Relaxed structures: Rb2I2BrCl

In Rb2I2BrCl, a fraction x of the Rb atoms was replaced by K. Every composition used one cell of 12 atoms with 4 of these sites, and the atoms and the lattice relaxed.

Rb2I2BrCl (Cm), relaxed in PBEsol:
{"group": "Cm", "cell": {"a": 22.847, "b": 4.71, "c": 4.69, "beta": 91.22}, "sites": [["Br", "2a", 0.3118, 0.5, 0.2431], ["Cl", "2a", 0.1873, 0, 0.7515], ["I", "2a", 0.0603, 0, 0.6016], ["I", "2a", 0.4437, 0.5, 0.4186], ["Rb", "2a", 0.1643, 0.5, 0.2349], ["Rb", "2a", 0.3325, 0, 0.7503]]}

Rb2I2BrCl (started in Cm), relaxed in HISS:
12
Lattice="4.7798 4.7728 -0.0877 -4.7797 4.7727 0.0881 0.0152 -2.3858 11.7234" pbc="T T T"
Br 3.65 3.58 1.474
Br -1.13 3.58 1.562
Rb 1.251 1.193 1.753
Rb 1.251 5.966 1.753
I 2.78 3.58 4.586
I -2 3.58 4.674
I -2.851 3.58 7.242
I 1.929 3.58 7.154
Rb -1.176 1.194 9.866
Rb -1.176 5.967 9.867
Cl 1.172 3.58 10.163
Cl -3.608 3.58 10.251

Rb2I2BrCl (Cm), relaxed in HSE06:
{"group": "Cm", "cell": {"a": 23.472, "b": 4.807, "c": 4.824, "beta": 90.24}, "sites": [["Br", "2a", 0.1848, 0, 0.2401], ["Cl", "2a", 0.3155, 0.5, 0.7548], ["I", "2a", 0.053, 0, 0.4209], ["I", "2a", 0.4425, 0.5, 0.5975], ["Rb", "2a", 0.1727, 0.5, 0.743], ["Rb", "2a", 0.3315, 0, 0.2437]]}

KRb3I4Br2Cl2 (P1), relaxed in r2SCAN:
12
Lattice="4.7044 4.7243 -0.0562 -4.7005 4.7205 0.0396 0.1096 -2.381 11.5912" pbc="T T T"
Br -1.141 3.54 1.384
Br 3.579 3.55 1.381
Rb 1.205 1.192 1.881
Rb 1.199 5.898 1.855
I -1.888 3.508 4.543
I 2.823 3.57 4.499
I 1.976 3.566 7.144
I -2.725 3.488 7.188
Rb -1.043 5.882 9.617
K -1.064 1.156 9.739
Cl -3.466 3.539 10.125
Cl 1.225 3.493 10.092

KRb3I4Br2Cl2 (P1), relaxed in HSE06:
12
Lattice="4.7908 4.7728 -0.0986 -4.7862 4.7682 0.0751 0.0175 -2.4136 11.6782" pbc="T T T"
Br 3.655 3.587 1.442
Br -1.148 3.577 1.464
Rb 1.246 1.203 1.791
Rb 1.241 5.961 1.774
I -1.973 3.546 4.63
I 2.818 3.6 4.556
I -2.83 3.525 7.225
I 1.954 3.59 7.15
Rb -1.173 5.933 9.76
K -1.167 1.161 9.871
Cl 1.143 3.52 10.101
Cl -3.631 3.562 10.163

KRbI2BrCl (P1), relaxed in r2SCAN:
12
Lattice="4.6499 4.6746 -0.0866 -4.6444 4.6695 0.0788 0.0233 -2.3448 11.5611" pbc="T T T"
Br -1.094 3.522 1.437
Br 3.563 3.491 1.386
K 1.238 5.839 1.666
Rb 1.204 1.175 1.928
I 2.736 3.577 4.453
I -1.931 3.427 4.56
I 1.87 3.566 7.085
I -2.791 3.43 7.195
Rb -1.118 5.829 9.603
K -1.137 1.157 9.75
Cl 1.139 3.47 10.095
Cl -3.507 3.513 10.16

KRbI2BrCl (P1), relaxed in HISS:
12
Lattice="4.687 4.6859 -0.1381 -4.6792 4.6784 0.1067 -0.073 -2.3783 11.6675" pbc="T T T"
Br 3.591 3.517 1.441
Br -1.099 3.52 1.506
K 1.241 5.857 1.574
Rb 1.235 1.18 1.797
I 2.713 3.557 4.533
I -1.982 3.446 4.652
I 1.839 3.533 7.089
I -2.85 3.432 7.21
Rb -1.246 5.812 9.782
K -1.248 1.129 9.91
Cl 1.046 3.454 10.12
Cl -3.631 3.479 10.203

KRbI2BrCl (P1), relaxed in HSE06:
12
Lattice="4.7324 4.7194 -0.1183 -4.7217 4.7087 0.078 -0.0136 -2.4054 11.6766" pbc="T T T"
Br -1.113 3.547 1.484
Br 3.62 3.542 1.454
K 1.25 5.899 1.602
Rb 1.238 1.19 1.845
I 2.761 3.581 4.528
I -1.98 3.463 4.624
I 1.9 3.552 7.118
I -2.835 3.445 7.217
Rb -1.185 5.839 9.745
K -1.189 1.126 9.881
Cl 1.118 3.463 10.136
Cl -3.601 3.491 10.183

RbK3I4Br2Cl2 (P1), relaxed in r2SCAN:
12
Lattice="4.6019 4.6074 -0.1273 -4.5998 4.6057 0.1166 -0.0738 -2.3157 11.5272" pbc="T T T"
Br 3.559 3.456 1.37
Br -1.028 3.458 1.522
K 1.253 1.147 1.711
K 1.258 5.767 1.713
I 2.619 3.427 4.42
I -1.973 3.477 4.54
I 1.728 3.406 7.037
I -2.874 3.483 7.156
Rb -1.21 1.14 9.602
K -1.235 5.742 9.735
Cl 1.04 3.462 10.081
Cl -3.567 3.418 10.212

RbK3I4Br2Cl2 (P1), relaxed in HSE06:
12
Lattice="4.6698 4.6519 -0.1278 -4.667 4.6494 0.1098 -0.064 -2.3468 11.6479" pbc="T T T"
Br 3.592 3.491 1.426
Br -1.066 3.493 1.588
K 1.252 1.162 1.668
K 1.257 5.822 1.657
I 2.67 3.46 4.501
I -1.992 3.504 4.623
I 1.802 3.437 7.083
I -2.868 3.504 7.206
Rb -1.23 1.141 9.753
K -1.239 5.788 9.875
Cl 1.065 3.478 10.132
Cl -3.61 3.447 10.268

K2I2BrCl (P1), relaxed in PBEsol:
12
Lattice="4.5217 4.5243 -0.149 -4.5197 4.5226 0.1389 -0.133 -2.2737 11.2454" pbc="T T T"
Br 3.502 3.396 1.297
Br -1.019 3.396 1.441
K 1.23 1.134 1.716
K 1.231 5.658 1.711
I 2.613 3.391 4.287
I -1.908 3.39 4.43
I 1.683 3.382 6.893
I -2.838 3.382 7.037
K -1.293 1.116 9.44
K -1.292 5.64 9.435
Cl 0.914 3.378 9.791
Cl -3.607 3.377 9.935

K2I2BrCl (P1), relaxed in r2SCAN:
12
Lattice="4.5639 4.5564 -0.1635 -4.5631 4.5562 0.1593 -0.1699 -2.2826 11.4738" pbc="T T T"
Br 3.53 3.418 1.318
Br -1.034 3.418 1.479
K 1.242 1.14 1.699
K 1.242 5.696 1.697
I 2.611 3.416 4.395
I -1.953 3.416 4.557
I 1.691 3.413 7
I -2.873 3.413 7.161
K -1.348 1.134 9.682
K -1.348 5.69 9.68
Cl 0.894 3.412 9.994
Cl -3.669 3.412 10.155

K2I2BrCl (P1), relaxed in HISS:
12
Lattice="4.5826 4.572 -0.1735 -4.5814 4.5712 0.1632 -0.1842 -2.2977 11.5928" pbc="T T T"
Br 3.532 3.431 1.376
Br -1.05 3.431 1.545
K 1.235 1.145 1.623
K 1.236 5.717 1.618
I 2.613 3.426 4.487
I -1.969 3.425 4.655
I 1.713 3.419 7.029
I -2.869 3.419 7.197
K -1.369 5.701 9.846
K -1.369 1.13 9.851
Cl 0.89 3.415 10.05
Cl -3.692 3.415 10.218

K2I2BrCl (P1), relaxed in HSE06:
12
Lattice="4.6283 4.6016 -0.1576 -4.6268 4.6004 0.1453 -0.1436 -2.315 11.5882" pbc="T T T"
Br 3.564 3.454 1.382
Br -1.064 3.453 1.533
K 1.243 1.153 1.657
K 1.244 5.754 1.65
I 2.653 3.447 4.477
I -1.975 3.447 4.628
I 1.759 3.439 7.05
I -2.869 3.438 7.201
K -1.332 1.134 9.815
K -1.332 5.735 9.809
Cl 0.943 3.434 10.051
Cl -3.685 3.433 10.202
